Relaxed structures: W2Mo2Se5Te3

One point defect at a time was put into W2Mo2Se5Te3: Se vacancy (site 1 of 5); Se-on-Te antisite (site 1 of 3); Mo-on-W antisite (next to 5 Se and 1 Te). The perfect cell has 24 atoms. Its lattice was held, and the atoms relaxed.

W2Mo2Se5Te3 (Pm), relaxed in r2SCAN+rVV10 (VASP):
{"group": "Pm", "cell": {"a": 5.866, "b": 3.395, "c": 13.683, "beta": 90.98}, "sites": [["Mo", "1a", 0.1671, 0, 0.7525], ["Mo", "1b", 0.6486, 0.5, 0.7528], ["Se", "1a", 0.1702, 0, 0.1266], ["Se", "1b", 0.3188, 0.5, 0.6319], ["Se", "1b", 0.3278, 0.5, 0.8737], ["Se", "1b", 0.6712, 0.5, 0.1235], ["Se", "1b", 0.6801, 0.5, 0.3642], ["Te", "1a", 0.1809, 0, 0.381], ["Te", "1a", 0.8197, 0, 0.6187], ["Te", "1a", 0.8316, 0, 0.8865], ["W", "1a", 0.8377, 0, 0.2444], ["W", "1b", 0.3463, 0.5, 0.2443]]}

W2Mo2Se5Te3 (Pm), relaxed in rev-vdW-DF2 (VASP):
{"group": "Pm", "cell": {"a": 5.853, "b": 3.39, "c": 13.579, "beta": 90.95}, "sites": [["Mo", "1a", 0.167, 0, 0.7523], ["Mo", "1b", 0.649, 0.5, 0.7526], ["Se", "1a", 0.1704, 0, 0.1242], ["Se", "1b", 0.3192, 0.5, 0.6296], ["Se", "1b", 0.3277, 0.5, 0.8758], ["Se", "1b", 0.6711, 0.5, 0.1214], ["Se", "1b", 0.6798, 0.5, 0.3667], ["Te", "1a", 0.181, 0, 0.3837], ["Te", "1a", 0.8196, 0, 0.6162], ["Te", "1a", 0.8314, 0, 0.8886], ["W", "1a", 0.8379, 0, 0.2445], ["W", "1b", 0.3458, 0.5, 0.2444]]}

A neutral Se vacancy (site 1 of 5) in W2Mo2Se5Te3 (Pm), 24-atom cell, relaxed in r2SCAN+rVV10 (VASP):
23
Lattice="-5.8657 3.3946 0.05 5.8657 3.3946 -0.05 0.1183 -3.3946 -13.6824" pbc="T T T"
Te 1.123 0.006 -12.157
Te -4.743 -0.006 -12.107
Se -1.794 -1.697 -11.954
Se -1.795 1.697 -11.957
Mo -0.864 0.001 -10.307
Mo -3.692 1.697 -10.286
Mo 2.178 1.697 -10.329
Mo -0.864 3.394 -10.307
Se 4.101 1.697 -8.696
Se -1.771 1.697 -8.649
Te 1.154 0 -8.49
Te 1.154 3.395 -8.49
Te -1.03 0.03 -5.151
Te -1.03 3.365 -5.151
Se -3.981 1.697 -4.998
Se 1.863 1.697 -4.952
W 3.839 1.697 -3.352
W 1.004 -0.078 -3.341
W -2.142 1.697 -3.304
W 1.004 3.473 -3.341
Se 4.851 3.393 -1.769
Se 1.923 1.697 -1.706
Se -1.014 3.396 -1.719

A neutral Se vacancy (site 1 of 5) in W2Mo2Se5Te3 (Pm), 24-atom cell, relaxed in rev-vdW-DF2 (VASP):
23
Lattice="-5.8531 3.3897 0.0479 5.8531 3.3897 -0.0479 0.114 -3.3897 -13.5788" pbc="T T T"
Te 1.117 0.007 -12.09
Te -4.736 -0.007 -12.042
Se -1.794 -1.695 -11.886
Se -1.796 1.695 -11.89
Mo -0.865 0.001 -10.223
Mo -3.692 1.695 -10.203
Mo 2.167 1.695 -10.243
Mo -0.865 3.389 -10.223
Se 4.087 1.695 -8.594
Se -1.773 1.695 -8.549
Te 1.147 0 -8.387
Te 1.147 3.39 -8.387
Te -1.028 0.029 -5.146
Te -1.028 3.361 -5.146
Se -3.971 1.695 -5.01
Se 1.861 1.695 -4.947
W 1.005 -0.084 -3.319
W -2.143 1.695 -3.281
W 3.834 1.695 -3.326
W 1.005 3.474 -3.319
Se 1.918 1.695 -1.667
Se -1.011 3.39 -1.678
Se 4.842 3.39 -1.726

A neutral Se-on-Te antisite (site 1 of 3) in W2Mo2Se5Te3 (Pm), 24-atom cell, relaxed in r2SCAN+rVV10 (VASP):
24
Lattice="-5.8657 3.3946 0.05 5.8657 3.3946 -0.05 0.1183 -3.3946 -13.6824" pbc="T T T"
Te -4.792 0 -12.092
Te 1.083 0 -12.096
Se -1.841 -1.702 -11.895
Se -1.841 1.702 -11.895
Mo -0.908 0 -10.254
Mo 2.117 1.723 -10.28
Mo -0.882 3.395 -10.253
Mo -3.749 1.672 -10.23
Se 1.107 3.395 -8.662
Se -1.815 1.697 -8.598
Se 4.051 1.697 -8.648
Te 1.118 0 -8.444
Te -1 0 -5.216
Te -0.991 3.395 -5.222
Se -3.929 1.694 -4.964
Se 1.937 1.7 -5.014
W 1 0 -3.367
W 3.881 1.695 -3.391
W 0.999 3.395 -3.362
W -1.984 1.7 -3.34
Se 4.899 3.395 -1.791
Se 1.962 1.696 -1.72
Se -0.966 3.395 -1.736
Se 1.962 5.093 -1.72

A neutral Se-on-Te antisite (site 1 of 3) in W2Mo2Se5Te3 (Pm), 24-atom cell, relaxed in rev-vdW-DF2 (VASP):
24
Lattice="-5.8531 3.3897 0.0479 5.8531 3.3897 -0.0479 0.114 -3.3897 -13.5788" pbc="T T T"
Te -4.785 0 -12.03
Te 1.077 0 -12.034
Se -1.841 -1.7 -11.834
Se -1.841 1.7 -11.834
Mo -0.909 0 -10.176
Mo -3.747 1.67 -10.152
Mo 2.106 1.72 -10.2
Mo -0.884 3.39 -10.172
Se 4.037 1.695 -8.551
Se 1.101 3.39 -8.562
Se -1.816 1.694 -8.503
Te 1.112 0 -8.347
Te -0.998 0 -5.212
Te -0.988 3.39 -5.219
Se -3.919 1.691 -4.963
Se 1.934 1.699 -5.011
W 3.875 1.692 -3.364
W 0.998 0 -3.344
W -1.978 1.698 -3.316
W 0.996 3.39 -3.337
Se 1.958 1.694 -1.676
Se -0.965 3.39 -1.69
Se 4.888 3.39 -1.743
Se 1.958 5.086 -1.676

A neutral Mo-on-W antisite (next to 5 Se and 1 Te) in W2Mo2Se5Te3 (Pm), 24-atom cell, relaxed in r2SCAN+rVV10 (VASP):
24
Lattice="-5.8657 3.3946 0.05 5.8657 3.3946 -0.05 0.1183 -3.3946 -13.6824" pbc="T T T"
Te -4.771 0 -12.089
Te 1.095 0 -12.138
Se -1.817 -1.697 -11.939
Se -1.817 1.697 -11.939
Mo -0.889 0 -10.288
Mo -3.714 1.697 -10.268
Mo 2.152 1.697 -10.318
Mo -0.889 3.395 -10.288
Se 4.072 1.697 -8.681
Se -1.794 1.697 -8.631
Te 1.132 0 -8.474
Te 1.132 3.395 -8.475
Te -1.019 0 -5.198
Te -1.015 3.395 -5.204
Se 1.919 1.694 -4.998
Se -3.947 1.701 -4.948
W 3.858 1.69 -3.373
Mo 0.978 3.395 -3.354
W 0.985 0 -3.35
W -2.008 1.705 -3.323
Se 4.879 3.395 -1.777
Se 1.942 1.695 -1.707
Se -0.988 3.395 -1.723
Se 1.942 5.094 -1.707

A neutral Mo-on-W antisite (next to 5 Se and 1 Te) in W2Mo2Se5Te3 (Pm), 24-atom cell, relaxed in rev-vdW-DF2 (VASP):
24
Lattice="-5.8531 3.3897 0.0479 5.8531 3.3897 -0.0479 0.114 -3.3897 -13.5788" pbc="T T T"
Te 1.089 0 -12.075
Te -4.763 0 -12.027
Se -1.817 -1.695 -11.877
Se -1.817 1.695 -11.877
Mo -0.89 0 -10.208
Mo -3.712 1.695 -10.19
Mo 2.141 1.695 -10.238
Mo -0.89 3.39 -10.208
Se 4.058 1.695 -8.582
Se -1.795 1.695 -8.534
Te 1.127 0 -8.376
Te 1.127 3.39 -8.377
Te -1.018 0 -5.195
Te -1.011 3.39 -5.2
Se 1.914 1.693 -4.993
Se -3.939 1.696 -4.946
W 0.981 0 -3.327
W -2.001 1.702 -3.299
W 3.852 1.688 -3.347
Mo 0.975 3.39 -3.33
Se 1.937 1.695 -1.665
Se -0.985 3.39 -1.679
Se 4.868 3.39 -1.729
Se 1.937 5.085 -1.665
